Relaxed structures: La8AgSn2

Films of La8AgSn2 were cut with (010) or (100) faces. Each has the bulk's composition, and bare surfaces. Indices refer to the conventional cell of the ordered crystal (C2/m). The in-plane lattice was held at the bulk's, and all atoms relaxed.

La8AgSn2 (C2/m), relaxed in PBEsol:
{"group": "C2/m", "cell": {"a": 19.662, "b": 5.31, "c": 6.89, "beta": 107.34}, "sites": [["Ag", "2a", 0, 0, 0], ["La", "4i", 0.0097, 0.5, 0.7729], ["La", "4i", 0.0908, 0, 0.4679], ["La", "4i", 0.155, 0, 0.9864], ["La", "4i", 0.2144, 0.5, 0.2983], ["Sn", "4i", 0.1753, 0.5, 0.7318]]}

La8AgSn2 (C2/m), relaxed in r2SCAN+rVV10:
{"group": "C2/m", "cell": {"a": 20.042, "b": 5.361, "c": 6.985, "beta": 107.48}, "sites": [["Ag", "2a", 0, 0, 0], ["La", "4i", 0.0107, 0.5, 0.7792], ["La", "4i", 0.0907, 0, 0.4657], ["La", "4i", 0.1552, 0, 0.9864], ["La", "4i", 0.2154, 0.5, 0.3001], ["Sn", "4i", 0.1747, 0.5, 0.7307]]}

The (010) surface of La8AgSn2 (C2/m), 8.0 Å film, relaxed in r2SCAN:
33
Lattice="19.4302 -0.0352 0 -0.4056 7.0337 0 0 0 18.3085" pbc="T T F"
La 6.313 2.564 6.402
La 12.712 4.435 6.402
Sn 3.024 3.315 6.499
Ag 9.512 3.499 6.47
Sn 16.001 3.684 6.499
La 15.293 0.417 6.649
La -0.001 1.859 6.559
La 19.026 5.139 6.559
La 3.732 6.582 6.649
La 11.524 0.74 6.785
La 7.501 6.258 6.785
Ag 0 0 9.154
Sn 6.094 0.723 9.154
La 2.82 1.356 9.154
La 9.286 1.914 9.154
La 17.573 2.516 9.154
La 13.667 2.715 9.154
La 5.357 4.283 9.154
La 1.451 4.483 9.154
La 9.739 5.084 9.154
La 16.205 5.642 9.154
Sn 12.931 6.275 9.154
La 11.524 0.74 11.523
La 7.501 6.258 11.523
La 15.293 0.417 11.659
La -0.001 1.859 11.749
La 19.026 5.139 11.749
La 3.732 6.582 11.659
Sn 3.024 3.315 11.809
Ag 9.512 3.499 11.838
Sn 16.001 3.684 11.809
La 6.313 2.564 11.906
La 12.712 4.435 11.906

The (010) surface of La8AgSn2 (C2/m), 8.0 Å film, relaxed in PBEsol:
33
Lattice="18.8005 0.0025 0 -0.3791 6.8785 0 0 0 18.3085" pbc="T T F"
La 6.131 2.51 6.423
La 12.291 4.372 6.423
Sn 2.913 3.296 6.455
Ag 9.211 3.441 6.488
Sn 15.509 3.585 6.455
La 18.63 1.881 6.643
La -0.208 5 6.643
La 14.862 0.315 6.684
La 3.56 6.566 6.684
La 11.164 0.752 6.838
La 7.257 6.129 6.838
Ag 0 0 9.154
Sn 5.86 0.746 9.154
La 2.672 1.465 9.154
La 9 1.872 9.154
La 16.937 2.446 9.154
La 13.22 2.651 9.154
La 5.201 4.23 9.154
La 1.484 4.435 9.154
La 9.421 5.009 9.154
La 15.75 5.416 9.154
Sn 12.561 6.135 9.154
La 11.164 0.752 11.47
La 7.257 6.129 11.47
La 14.862 0.315 11.624
La 3.56 6.566 11.624
La 18.63 1.881 11.666
La -0.208 5 11.666
Ag 9.211 3.441 11.82
La 6.131 2.51 11.886
Sn 2.913 3.296 11.854
Sn 15.509 3.585 11.854
La 12.291 4.372 11.886

The (010) surface of La8AgSn2 (C2/m), 8.0 Å film, relaxed in r2SCAN+rVV10:
33
Lattice="19.1427 0.0469 0 -0.37 6.9743 0 0 0 18.3085" pbc="T T F"
La 6.238 2.582 6.394
La 12.535 4.439 6.394
Sn 2.968 3.313 6.474
Ag 9.386 3.511 6.461
Sn 15.805 3.708 6.474
La -0.101 1.881 6.574
La -0.269 5.094 6.574
La 15.092 0.431 6.656
La 3.681 6.59 6.656
La 11.339 0.778 6.777
La 7.434 6.243 6.777
Ag 0 0 9.154
Sn 6.011 0.752 9.154
La 2.76 1.392 9.154
La 9.17 1.947 9.154
La 17.301 2.549 9.154
La 13.468 2.741 9.154
La 5.305 4.28 9.154
La 1.472 4.472 9.154
La 9.602 5.074 9.154
La 16.013 5.629 9.154
Sn 12.762 6.269 9.154
La 11.339 0.778 11.531
La 7.434 6.243 11.531
La 15.092 0.431 11.653
La -0.101 1.881 11.735
La -0.269 5.094 11.735
La 3.681 6.59 11.653
Sn 2.968 3.313 11.834
Ag 9.386 3.511 11.848
Sn 15.805 3.708 11.834
La 6.238 2.582 11.914
La 12.535 4.439 11.914

The (100) surface of La8AgSn2 (C2/m), 9.4 Å film, relaxed in r2SCAN:
11
Lattice="5.3683 0 0 0 7.0454 0 0 0 21.0545" pbc="T T F"
La 0 3.597 6.85
Sn 0 7.043 7.343
La 2.684 1.863 7.586
La 2.684 5.66 8.728
La 0 1.351 10.474
Ag 2.684 2.992 10.527
La 0 4.632 10.58
La 2.684 0.323 12.327
La 2.684 4.121 13.469
Sn 0 5.986 13.711
La 0 2.387 14.204

The (100) surface of La8AgSn2 (C2/m), 9.4 Å film, relaxed in PBEsol:
11
Lattice="5.3093 0 0 0 6.889 0 0 0 21.0545" pbc="T T F"
La 0 3.552 7.007
Sn 0 0.028 7.403
La 2.655 1.867 7.626
La 2.655 5.576 8.822
La 0 1.294 10.474
Ag 2.655 2.925 10.527
La 0 4.556 10.58
La 2.655 0.275 12.232
La 2.655 3.984 13.428
Sn 0 5.823 13.651
La 0 2.298 14.048

The (100) surface of La8AgSn2 (C2/m), 9.4 Å film, relaxed in r2SCAN+rVV10:
11
Lattice="5.3616 0 0 0 6.9841 0 0 0 21.0545" pbc="T T F"
La 0 3.56 6.867
Sn 0 6.977 7.374
La 2.681 1.842 7.603
La 2.681 5.608 8.751
La 0 1.335 10.488
Ag 2.681 2.966 10.527
La 0 4.596 10.567
La 2.681 0.323 12.303
La 2.681 4.089 13.451
Sn 0 5.938 13.681
La 0 2.371 14.187
